Computed properties of InGa5NAs5 (P3m1)

InGa5NAs5 was modelled from InGa5PAs5 (P3m1; itself made from GaAs by substitution) by replacing P by N.

Method
Structure relaxed by PBEsol in the program VASP. Relaxed separately: the machine-learned potential PET-OMAD-S.

Computing times, on virtual CPUs of a shared server
Method | k-points | One run
PBEsol (VASP) | 9×9×2 | 4.7 min on 1 CPU
r2SCAN (VASP) | 9×9×2 | 6.6 min on 4 CPUs
HSE06 (VASP) | 5×5×1 | 4.7 min on 12 CPUs
PET-OMAD-S | n/a | 2.2 s on 1 CPU
One run is the wall time to compute the 12-atom cell from scratch, at fixed geometry with those k-points, plus any analysis of its bands, orbitals and charges, which differs between methods.

A machine-learned potential finds that this structure, once disturbed, distorts and gains at least 66 meV per atom. The density of states is a broadened average over interpolated bands, and can be 20% or more from the value at the Fermi level itself.

Structure
The crystal is trigonal (P3m1). Its primitive cell in POSCAR format:
InGa5NAs5
1.0
3.93 0 0
-1.965 3.4035 0
0 0 19.4194
N Ga As In
1 5 5 1
Direct
0 0 0.1332
0.3333 0.6667 0.1564
0.6667 0.3333 0.3262
0 0 0.4962
0.3333 0.6667 0.6663
0.6667 0.3333 0.8366
0.3333 0.6667 0.2831
0.6667 0.3333 0.4525
0 0 0.6224
0.3333 0.6667 0.7925
0.6667 0.3333 0.9616
0 0 0.0229

Properties
Property | Method and value
Formation energy (eV/atom) | PBEsol gives −0.128, PET-OMAD-S gives −0.127
Volume per atom (Å³) | PBEsol gives 21.65, PET-OMAD-S gives 21.63
Bulk modulus (GPa) | PET-OMAD-S gives 68
Density of states within 0.4 eV of E_F (states/eV per atom) | PBEsol gives 0.08

It has no band gap in PBEsol.

Stability
At 0 K, PET-OMAD-S finds it unstable, with imaginary vibration in a supercell of 48 atoms (down to 102i cm⁻¹).